SrAg2SeTe (P3m1)

The starting structure is a calculated one from the Open Quantum Materials Database.

Method
We optimised the atoms and lattice with plane-wave HSE06 in our DFT code, keeping the symmetry. We then ran r2SCAN+SOC (our DFT code) on the result. For comparison we relaxed it with r2SCAN (our DFT code) and the machine-learned potential PET-OMAD-S.

Computing times, on virtual CPUs of a shared Intel Xeon server
Method | k-points | One run
HSE06 (our DFT code) | 7×7×4 | 2.1 min on 4 CPUs
HSE06 (VASP) | 4×4×2 | not given
r2SCAN (our DFT code) | 7×7×4 | 83 s on 1 CPU
r2SCAN-L (VASP) | 7×7×4 | not given
r2SCAN+SOC (our DFT code) | 7×7×4 | 3.4 min on 1 CPU
DD-PBE0 (VASP) | 4×4×2 | not given
PET-OMAD-S | n/a | under 1 s on 1 CPU
One run is the wall time to compute the 5-atom cell from scratch, at fixed geometry with those k-points, plus any analysis of its bands, orbitals and charges, which differs between methods. One run of DD-PBE0 (VASP) leaves out the run for its permittivity. Semilocal runs correct the energies, forces and stresses of HSE06 (VASP) for a coarse k-mesh, and a single run's time leaves them out.

Structure
The crystal is trigonal, P3m1 (No. 156), with a = 4.588 Å, c = 7.489 Å. Its sites are Se 1b (1/3, 2/3, 0.872); Sr 1c (2/3, 1/3, 0.650); Ag 1a (0, 0, 0.003), 1b (1/3, 2/3, 0.244); Te 1a (0, 0, 0.385).

Properties
Property | Method and value
Band gap (eV) | HSE06 gives 1.21, r2SCAN gives 0.82, r2SCAN+SOC gives 0.63
Formation energy (eV/atom) | HSE06 gives −0.956, r2SCAN gives −0.940, PET-OMAD-S gives −0.769
Volume per atom (Å³) | HSE06 gives 27.30, r2SCAN gives 27.14, PET-OMAD-S gives 25.91
Bulk modulus (GPa) | PET-OMAD-S gives 48
Harmonic-mean electron mass (m_e) | r2SCAN gives 0.141
Harmonic-mean hole mass (m_e) | r2SCAN gives 0.30
Shear modulus (GPa) | PET-OMAD-S gives 10
Debye temperature from elasticity (K) | PET-OMAD-S gives 142
Highest TO phonon at Γ (cm⁻¹) | PET-OMAD-S gives 149

In HSE06 the gap is direct; the valence edge is mainly Te p and Ag d; the conduction edge is mainly Ag s and Se s. All-electron LDA in the program Elk disagrees on the band gap, giving 0.15 eV. Local-orbital rev-vdW-DF2 in the program CP2K disagrees on the band gap, giving 0.19 eV.

Stability
At 0 K, PBEsol in our DFT code finds almost no stiffness against one strain, though local-orbital rev-vdW-DF2 in the program CP2K finds no imaginary vibration at the zone centre.